Relaxed structures: LaCuSe2

The amount of P in LaCuSe2 was varied, by putting it in place of one Se atom (5-fold site) in cells of 32 and 16 atoms. In each cell the atoms and the lattice relaxed.

LaCuSe2 (P21/c), relaxed in HSE06:
{"group": "P2_1/c", "cell": {"a": 6.882, "b": 7.592, "c": 7.237, "beta": 97.69}, "sites": [["Cu", "4e", 0.4255, 0.1605, 0.9488], ["La", "4e", 0.1926, 0.5498, 0.8003], ["Se", "4e", 0.0851, 0.2263, 0.9993], ["Se", "4e", 0.4088, 0.613, 0.2228]]}

P substituting for Se (5-fold site) in LaCuSe2 (P21/c), 6.25% P, relaxed in r2SCAN:
32
Lattice="5.9026 0.0025 7.1963 -6.8359 7.5895 -0.0156 -6.8338 -7.5876 -0.0228" pbc="T T T"
P -6.223 1.761 -0.01
Se -7.46 5.894 -0.013
Cu -9.847 -1.219 0.323
Cu -2.996 -1.176 0.349
La -8.312 -4.183 1.422
La -8.266 3.385 1.389
Se -4.244 -2.919 1.601
Se -4.253 4.647 1.618
Se -9.884 0.864 1.949
Se -3.049 0.867 1.942
La -5.848 -0.335 2.051
La 1.018 -0.393 2.152
Cu -4.3 -4.978 3.212
Cu -4.275 2.586 3.236
Se -7.92 -2.077 3.566
Se -1.076 -2.076 3.596
Se -6.655 2.081 3.567
Se 0.161 2.072 3.573
Cu -3.449 -2.601 3.941
Cu -3.449 4.99 3.943
La -8.782 0.387 5
La -1.879 0.409 5.1
Se -4.696 -0.86 5.195
Se 2.13 -0.866 5.21
Se -3.533 -4.68 5.557
Se -3.51 2.923 5.552
La 0.565 -3.404 5.738
La 0.535 4.147 5.754
Cu -4.765 1.171 6.801
Cu 1.859 1.267 6.877
Se -0.301 -5.871 7.164
Se -1.569 -1.74 7.171

P substituting for Se (5-fold site) in LaCuSe2 (P21/c), 6.25% P, relaxed in PBEsol:
32
Lattice="5.7697 -0.0029 7.1006 -6.6707 7.513 -0.0304 -6.6619 -7.505 -0.0315" pbc="T T T"
Se -6.031 -5.817 -0.029
P -6.044 1.741 -0.005
Cu -9.655 -1.233 0.287
Cu -2.969 -1.198 0.324
La -8.101 -4.131 1.389
La -8.067 3.363 1.356
Se -4.196 -2.928 1.559
Se -4.211 4.555 1.571
Se -9.578 0.815 1.912
Se -2.909 0.82 1.929
La -5.698 -0.33 2.019
La 0.992 -0.387 2.12
Cu -4.135 -4.966 3.178
Cu -4.118 2.527 3.197
Se -7.732 -2.06 3.491
Se -1.064 -2.062 3.532
Se -6.47 2.071 3.506
Se 0.181 2.056 3.535
Cu -3.408 -2.541 3.86
Cu -3.41 4.975 3.857
La -8.555 0.383 4.91
La -1.825 0.401 5.017
Se -4.629 -0.81 5.093
Se 2.022 -0.815 5.128
Se -3.374 -4.59 5.484
Se -3.357 2.936 5.477
La 0.556 -3.376 5.654
La 0.531 4.101 5.666
Cu -4.588 1.202 6.711
Cu 1.898 1.253 6.777
Se -1.537 -1.708 7.054
Se -1.526 5.836 7.058

P substituting for Se (5-fold site) in LaCuSe2 (P21/c), 6.25% P, relaxed in HSE06:
32
Lattice="5.9256 0.0079 7.1041 -6.8806 7.6221 0.0051 -6.884 -7.6252 -0.0087" pbc="T T T"
P -6.285 1.803 0.024
Se -7.478 5.921 0.003
Cu -9.87 -1.25 0.354
Cu -2.99 -1.209 0.362
La -8.386 -4.202 1.42
La -8.387 3.416 1.364
Se -4.294 -2.954 1.568
Se -4.275 4.663 1.59
Se -3.057 0.849 1.953
Se -9.966 0.861 1.974
La -5.859 -0.376 2.062
La 1.042 -0.395 2.141
Cu -4.403 -5.041 3.191
Cu -4.333 2.569 3.188
Se -7.949 -2.083 3.542
Se -1.066 -2.089 3.547
Se -6.724 2.075 3.494
Se 0.102 2.059 3.585
Cu -3.45 -2.596 3.919
Cu -3.443 5.041 3.928
La -8.888 0.386 4.948
La -1.953 0.377 5.034
Se 2.129 -0.863 5.125
Se -4.743 -0.846 5.119
Se -3.571 -4.692 5.528
Se -3.534 2.935 5.515
La 0.582 -3.42 5.667
La 0.555 4.204 5.714
Cu -4.853 1.21 6.728
Cu 1.838 1.365 6.853
Se -0.355 -5.884 7.079
Se -1.556 -1.756 7.089

P substituting for Se (5-fold site) in LaCuSe2 (P21/c), 12.5% P, relaxed in r2SCAN:
16
Lattice="-6.8762 -0.0002 -0.0354 0.9192 -0.002 -7.0676 -0.0002 -7.6145 -0.0021" pbc="T T T"
Cu -2.093 -1.192 -6.714
La -0.545 -4.226 -5.695
Se -3.342 -2.946 -5.491
Se -2.136 -6.762 -5.151
La -4.938 -0.376 -5.048
Cu -3.388 -5.008 -3.922
Se -5.759 -5.551 -3.59
Se -0.154 -2.092 -3.537
Cu -2.516 -2.625 -3.164
La -0.993 -7.225 -2.071
Se -3.785 -0.859 -1.964
Se -2.616 -4.705 -1.604
La -5.37 -3.431 -1.435
Cu -4.068 -6.37 -0.343
P -6.232 -5.832 -0.035
Se -0.641 -1.731 -0.01

P substituting for Se (5-fold site) in LaCuSe2 (P21/c), 12.5% P, relaxed in PBEsol:
16
Lattice="-6.7093 0.0006 -0.0507 0.8806 -0.0007 -6.9485 0.0007 -7.5448 -0.0005" pbc="T T T"
P -5.181 -5.779 -6.977
Cu -2.105 -1.217 -6.627
La -0.55 -4.179 -5.59
Se -3.336 -2.958 -5.422
Se -2.037 -6.739 -5.052
La -4.831 -0.368 -4.981
Cu -3.267 -4.998 -3.846
Se -5.61 -5.497 -3.527
Se -0.177 -2.072 -3.489
Cu -2.514 -2.56 -3.141
La -0.975 -7.16 -2.031
Se -3.762 -0.808 -1.956
Se -2.497 -4.62 -1.568
La -5.244 -3.4 -1.431
Cu -3.894 -6.288 -0.335
Se -0.644 -1.715 -0.023

P substituting for Se (5-fold site) in LaCuSe2 (P21/c), 12.5% P, relaxed in HSE06:
16
Lattice="-6.9524 -0.0019 -0.0396 0.9244 -0.0051 -6.9407 -0.002 -7.6629 -0.0056" pbc="T T T"
P -5.403 -5.848 -6.977
Cu -2.071 -1.235 -6.569
La -0.603 -4.245 -5.614
Se -3.388 -2.984 -5.412
Se -2.151 -6.828 -5.047
La -4.956 -0.411 -4.946
Cu -3.481 -5.084 -3.896
Se -5.862 -5.623 -3.53
Se -0.126 -2.111 -3.48
Cu -2.509 -2.609 -3.081
La -1.069 -7.291 -2.055
Se -3.84 -0.85 -1.946
Se -2.642 -4.724 -1.576
La -5.4 -3.433 -1.409
Cu -4.128 -6.338 -0.335
Se -0.609 -1.744 -0.014
